Relaxed structures: Si2CGe

In Si2CGe, one Si atom in 16 (next to 2 Ge and 2 Si) was replaced by Co, Ga or Sb. All runs used one cell of 32 atoms, in which the atoms and the lattice relaxed.

Si2CGe (Pmm2), relaxed in PBE (GPAW):
{"group": "Pmm2", "cell": {"a": 3.478, "b": 3.576, "c": 5.113}, "sites": [["C", "1a", 0, 0, 0.4875], ["Ge", "1b", 0, 0.5, 0.7065], ["Si", "1c", 0.5, 0, 0.2938], ["Si", "1d", 0.5, 0.5, 0.0122]]}

Co substituting for Si (next to 2 Ge and 2 Si) in Si2CGe (Pmm2), 1 in 16, relaxed in PBE (GPAW):
32
Lattice="-6.3068 -0.0493 -5.4937 6.3068 -0.0493 -5.4937 0 -6.9426 -5.5562" pbc="T T T"
Ge 0.359 -5.249 -14.561
C -0.001 -3.54 -13.474
Si -1.588 -6.989 -12.623
Si 1.577 -3.544 -12.365
Si -2.294 -5.264 -11.209
Si 1.577 -5.499 -11.097
Ge -0.324 -5.294 -9.625
Ge 3.478 -5.294 -9.625
Ge -0.153 -1.734 -9.498
Ge -3.512 -5.199 -9.067
Ge -3.445 -1.769 -9.08
C -0.071 -3.523 -8.522
C 3.224 -3.523 -8.522
C -0.028 -6.868 -8.252
C 3.181 -6.868 -8.252
C -0.009 -0.132 -8.139
C 3.162 -0.132 -8.139
C -3.153 -3.491 -7.98
Si 1.577 -3.853 -7.691
Si 1.577 -6.522 -7.186
Si -1.429 -3.516 -7.165
Si 4.583 -3.516 -7.165
Si -1.566 -6.94 -7.129
Si 1.577 -0.385 -7.063
Si 1.577 -2.45 -5.75
Si -0.859 -5.215 -5.716
Co 1.577 -4.783 -5.688
Si -1.152 -1.785 -5.598
Si 4.305 -1.785 -5.598
Si -4.73 -1.491 -5.633
Ge -3 -1.685 -4.005
Ge 0.292 -1.72 -3.586

Ga substituting for Si (next to 2 Ge and 2 Si) in Si2CGe (Pmm2), 1 in 16, relaxed in PBE (GPAW):
{"group": "Fmm2", "cell": {"a": 12.953, "b": 14.832, "c": 10.539}, "sites": [["C", "16e", 0.1243, 0.1248, 0.5108], ["C", "16e", 0.127, 0.1285, 0.9974], ["Ga", "4a", 0, 0, 0.2166], ["Ge", "8d", 0.1075, 0, 0.4198], ["Ge", "8d", 0.1347, 0, 0.8982], ["Ge", "16e", 0.1266, 0.2467, 0.4057], ["Si", "4a", 0, 0, 0.7435], ["Si", "8b", 0.25, 0.25, 0.2351], ["Si", "8c", 0, 0.1255, 0.6127], ["Si", "8c", 0, 0.13, 0.0917], ["Si", "8c", 0, 0.2468, 0.2379], ["Si", "8d", 0.2291, 0, 0.2388], ["Si", "16e", 0.2472, 0.1245, 0.1039]]}

Sb substituting for Si (next to 2 Ge and 2 Si) in Si2CGe (Pmm2), 1 in 16, relaxed in PBE (GPAW):
{"group": "Fmm2", "cell": {"a": 13.989, "b": 14.492, "c": 10.265}, "sites": [["C", "16e", 0.1253, 0.1262, 0.0026], ["C", "16e", 0.1259, 0.126, 0.5092], ["Ge", "8d", 0.125, 0, 0.895], ["Ge", "8d", 0.1358, 0, 0.4099], ["Ge", "16e", 0.1255, 0.2485, 0.3957], ["Sb", "4a", 0, 0, 0.2444], ["Si", "4a", 0, 0, 0.7433], ["Si", "8b", 0.25, 0.25, 0.244], ["Si", "8c", 0, 0.1252, 0.6051], ["Si", "8c", 0, 0.1343, 0.0915], ["Si", "8c", 0, 0.2496, 0.7444], ["Si", "8d", 0.25, 0, 0.7427], ["Si", "16e", 0.2484, 0.1258, 0.1042]]}
